Computed properties of Ag3Cu3Sn2 (P-6m2)

This crystal was built from Ni3Cu3Sn2 (P-6m2; itself made from Ni3Sn by substitution) by replacing Ni by Ag.

The geometry is from PBEsol (420 eV cutoff) under symmetry constraints. Values from the machine-learned potential MACE-MPA-0 and r2SCAN follow a separate relaxation.

Computing times, on virtual CPUs of a shared Intel Xeon (Granite Rapids) server
Method | k-points | One run
PBEsol | 8×8×9 | 2.3 min on 1 CPU
r2SCAN | 8×8×9 | 1.7 min on 1 CPU
MACE-MPA-0 | n/a | under 1 s on 1 CPU
One run is the wall time to compute the 8-atom cell from scratch, at fixed geometry with those k-points, plus any analysis of its bands, orbitals and charges, which differs between methods.

The density of states is a broadened average over interpolated bands, and can be 20% or more from the value at the Fermi level itself.

The crystal is hexagonal (P-6m2). Its primitive cell in POSCAR format:
Ag3Cu3Sn2
1.0
5.7806 0 0
-2.8903 5.0062 0
0 0 4.4619
Ag Cu Sn
3 3 2
Direct
0.5061 0.0122 0
0.9878 0.4939 0
0.5061 0.4939 0
0.828 0.172 0.5
0.3441 0.172 0.5
0.828 0.6559 0.5
0 0 0
0.3333 0.6667 0.5

Property | Method and value
Formation energy (eV/atom) | PBEsol gives 0.042, MACE-MPA-0 gives 0.065, r2SCAN gives 0.113
Volume per atom (Å³) | PBEsol gives 16.14, MACE-MPA-0 gives 17.08, r2SCAN gives 16.57
Bulk modulus (GPa) | PBEsol gives 111, MACE-MPA-0 gives 78, r2SCAN gives 102
Density of states at E_F (states/eV per atom) | PBEsol gives 0.26, r2SCAN gives 0.25
Shear modulus (GPa) | PBEsol gives 35, MACE-MPA-0 gives 22, r2SCAN gives 33
Debye temperature from elasticity (K) | PBEsol gives 252, MACE-MPA-0 gives 204, r2SCAN gives 245

It has no band gap in PBEsol.

At 0 K, PBEsol finds no imaginary vibration at the zone centre, though MACE-MPA-0 finds it unstable, with imaginary vibration in a supercell of 64 atoms (down to 28i cm⁻¹). In PBEsol it is unstable against its elements.